TaW3SSe7 (P3m1)

The starting structure is that of WSe2 (P6_3/mmc), with 1/4 of the W replaced by Ta and 1/8 of the Se replaced by S in one ordered arrangement.

We optimised the atoms and lattice with plane-wave r2SCAN+D3(BJ) in VASP, keeping the symmetry. We then ran the hybrid HSE06+D3(BJ) (VASP) on the result. For comparison we relaxed it with rev-vdW-DF2 (Quantum ESPRESSO).

Computing times, on virtual CPUs of a shared Intel Xeon server
Method | k-points | One run
r2SCAN+D3(BJ) (VASP) | 11×11×1 | not given
r2SCAN+D3(BJ) (GPAW) | 11×11×1 | 2.6 min on 8 CPUs
rev-vdW-DF2 (Quantum ESPRESSO) | 11×11×1 | not given
r2SCAN+rVV10 (VASP) | 11×11×1 | not given
SCAN+rVV10 (VASP) | 11×11×1 | not given
HSE06+D3(BJ) (VASP) | 10×10×1 | not given
One run is the wall time to compute the 12-atom cell from scratch, at fixed geometry with those k-points, plus any analysis of its bands, orbitals and charges, which differs between methods. HSE06+D3(BJ) (VASP) takes its exact exchange from every second k-point along each axis.

The formation energy's elemental references include the S8 molecule. HSE06+D3(BJ) tends to make a metal's bands too wide and its moments too large, so a GGA is often nearer to measurement. The density of states is a broadened average over interpolated bands, and can be 20% or more from the value at the Fermi level itself. The k-mesh alone can make changes of about 3% in the density of states, so its trend here is hardly resolved.

data_TaW3SSe7
_symmetry_space_group_name_H-M 'P3m1'
_symmetry_Int_Tables_number 156
_cell_length_a 3.32
_cell_length_b 3.32
_cell_length_c 25.847
_cell_angle_alpha 90
_cell_angle_beta 90
_cell_angle_gamma 120
loop_
_atom_site_label
_atom_site_fract_x
_atom_site_fract_y
_atom_site_fract_z
S1 0.3333 0.6667 0.1873
Se1 0 0 0.4361
Se2 0 0 0.3078
Se3 0.3333 0.6667 0.0648
Se4 0 0 0.9408
Se5 0.3333 0.6667 0.6901
Se6 0 0 0.8125
Se7 0.3333 0.6667 0.5583
Ta1 0 0 0.6242
W1 0.3333 0.6667 0.3719
W2 0 0 0.1294
W3 0.3333 0.6667 0.8767

Property | r2SCAN+D3(BJ) | HSE06+D3(BJ) | rev-vdW-DF2
Formation energy (eV/atom) | −0.718 | n/a | −0.653
Volume per atom (Å³) | 20.56 | n/a | 20.62
Density of states within 0.4 eV of E_F (states/eV per atom) | 0.20 | 0.14 | 0.22

It has no band gap in r2SCAN+D3(BJ), and the states at the Fermi level are mainly Ta d and Se p. It has none in HSE06+D3(BJ) either. The tight-binding model GFN1-xTB disagrees on the volume per atom, giving 18.42 Å³.